Relaxed structures: BaPdTe

One point defect at a time was put into BaPdTe: Pd vacancy; Te vacancy; Ba vacancy. The perfect cell has 24 atoms. Its lattice was held, and the atoms relaxed.

BaPdTe (P63/mmc), relaxed in PBEsol (Quantum ESPRESSO):
{"group": "P6_3/mmc", "cell": {"a": 4.672, "c": 9.006}, "sites": [["Ba", "2a", 0, 0, 0], ["Pd", "2c", "1/3", "2/3", 0.25], ["Te", "2d", "1/3", "2/3", 0.75]]}

BaPdTe (P63/mmc), relaxed in SOGGA (VASP):
{"group": "P6_3/mmc", "cell": {"a": 4.628, "c": 8.956}, "sites": [["Ba", "2a", 0, 0, 0], ["Pd", "2c", "1/3", "2/3", 0.25], ["Te", "2d", "1/3", "2/3", 0.75]]}

A neutral Pd vacancy in BaPdTe (P63/mmc), 24-atom cell, relaxed in r2SCAN (our DFT code):
{"group": "P-6m2", "cell": {"a": 9.453, "c": 9.123}, "sites": [["Ba", "2h", "1/3", "2/3", 0.247], ["Ba", "6n", 0.3318, 0.1659, 0.2497], ["Pd", "1b", 0, 0, 0.5], ["Pd", "3j", 0.1658, 0.3315, 0], ["Pd", "3k", 0.5003, 0.0006, 0.5], ["Te", "1a", 0, 0, 0], ["Te", "1f", "2/3", "1/3", 0.5], ["Te", "3j", 0.5006, 0.0012, 0], ["Te", "3k", 0.1669, 0.3338, 0.5]]}

A neutral Pd vacancy in BaPdTe (P63/mmc), 24-atom cell, relaxed in PBEsol (Quantum ESPRESSO):
{"group": "P-6m2", "cell": {"a": 9.344, "c": 9.006}, "sites": [["Ba", "2h", "1/3", "2/3", 0.2462], ["Ba", "6n", 0.3317, 0.1659, 0.2499], ["Pd", "1b", 0, 0, 0.5], ["Pd", "3j", 0.1666, 0.3332, 0], ["Pd", "3k", 0.5003, 0.0005, 0.5], ["Te", "1a", 0, 0, 0], ["Te", "1f", "2/3", "1/3", 0.5], ["Te", "3j", 0.502, 0.004, 0], ["Te", "3k", 0.167, 0.334, 0.5]]}

A neutral Pd vacancy in BaPdTe (P63/mmc), 24-atom cell, relaxed in SOGGA (VASP):
{"group": "P-6m2", "cell": {"a": 9.255, "c": 8.956}, "sites": [["Ba", "2h", "1/3", "2/3", 0.2467], ["Ba", "6n", 0.3319, 0.166, 0.2499], ["Pd", "1b", 0, 0, 0.5], ["Pd", "3j", 0.1664, 0.3329, 0], ["Pd", "3k", 0.5003, 0.0005, 0.5], ["Te", "1a", 0, 0, 0], ["Te", "1f", "2/3", "1/3", 0.5], ["Te", "3j", 0.5016, 0.0033, 0], ["Te", "3k", 0.167, 0.3339, 0.5]]}

A neutral Te vacancy in BaPdTe (P63/mmc), 24-atom cell, relaxed in r2SCAN (our DFT code):
{"group": "P-6m2", "cell": {"a": 9.453, "c": 9.123}, "sites": [["Ba", "2h", "1/3", "2/3", 0.2511], ["Ba", "6n", 0.3379, 0.1689, 0.2516], ["Pd", "1b", 0, 0, 0.5], ["Pd", "1e", "2/3", "1/3", 0], ["Pd", "3j", 0.1663, 0.3325, 0], ["Pd", "3k", 0.0178, 0.5089, 0.5], ["Te", "1a", 0, 0, 0], ["Te", "3j", 0.0008, 0.5004, 0], ["Te", "3k", 0.1639, 0.3279, 0.5]]}

A neutral Te vacancy in BaPdTe (P63/mmc), 24-atom cell, relaxed in PBEsol (Quantum ESPRESSO):
{"group": "P-6m2", "cell": {"a": 9.344, "c": 9.006}, "sites": [["Ba", "2h", "1/3", "2/3", 0.2511], ["Ba", "6n", 0.3382, 0.1691, 0.2515], ["Pd", "1b", 0, 0, 0.5], ["Pd", "1e", "2/3", "1/3", 0], ["Pd", "3j", 0.1663, 0.3326, 0], ["Pd", "3k", 0.0157, 0.5079, 0.5], ["Te", "1a", 0, 0, 0], ["Te", "3j", 0.0008, 0.5004, 0], ["Te", "3k", 0.1638, 0.3276, 0.5]]}

A neutral Te vacancy in BaPdTe (P63/mmc), 24-atom cell, relaxed in SOGGA (VASP):
{"group": "P-6m2", "cell": {"a": 9.255, "c": 8.956}, "sites": [["Ba", "2h", "1/3", "2/3", 0.251], ["Ba", "6n", 0.3385, 0.1692, 0.2514], ["Pd", "1b", 0, 0, 0.5], ["Pd", "1e", "2/3", "1/3", 0], ["Pd", "3j", 0.1663, 0.3326, 0], ["Pd", "3k", 0.0179, 0.5089, 0.5], ["Te", "1a", 0, 0, 0], ["Te", "3j", 0.0008, 0.5004, 0], ["Te", "3k", 0.1637, 0.3274, 0.5]]}

A neutral Ba vacancy in BaPdTe (P63/mmc), 24-atom cell, relaxed in r2SCAN (our DFT code):
{"group": "P-3m1", "cell": {"a": 9.453, "c": 9.123}, "sites": [["Ba", "1b", 0, 0, 0.5], ["Ba", "3e", 0, 0.5, 0], ["Ba", "3f", 0, 0.5, 0.5], ["Pd", "2d", "1/3", "2/3", 0.2538], ["Pd", "6i", 0.1686, 0.3372, 0.749], ["Te", "2d", "1/3", "2/3", 0.7498], ["Te", "6i", 0.1652, 0.3303, 0.2476]]}

A neutral Ba vacancy in BaPdTe (P63/mmc), 24-atom cell, relaxed in PBEsol (Quantum ESPRESSO):
{"group": "P-3m1", "cell": {"a": 9.344, "c": 9.006}, "sites": [["Ba", "1b", 0, 0, 0.5], ["Ba", "3e", 0, 0.5, 0], ["Ba", "3f", 0, 0.5, 0.5], ["Pd", "2d", "1/3", "2/3", 0.2543], ["Pd", "6i", 0.1681, 0.3363, 0.7483], ["Te", "2d", "1/3", "2/3", 0.7499], ["Te", "6i", 0.165, 0.33, 0.2464]]}

A neutral Ba vacancy in BaPdTe (P63/mmc), 24-atom cell, relaxed in SOGGA (VASP):
{"group": "P-3m1", "cell": {"a": 9.255, "c": 8.956}, "sites": [["Ba", "1b", 0, 0, 0.5], ["Ba", "3e", 0, 0.5, 0], ["Ba", "3f", 0, 0.5, 0.5], ["Pd", "2d", "1/3", "2/3", 0.2536], ["Pd", "6i", 0.1681, 0.3363, 0.7488], ["Te", "2d", "1/3", "2/3", 0.7498], ["Te", "6i", 0.1649, 0.3297, 0.2464]]}
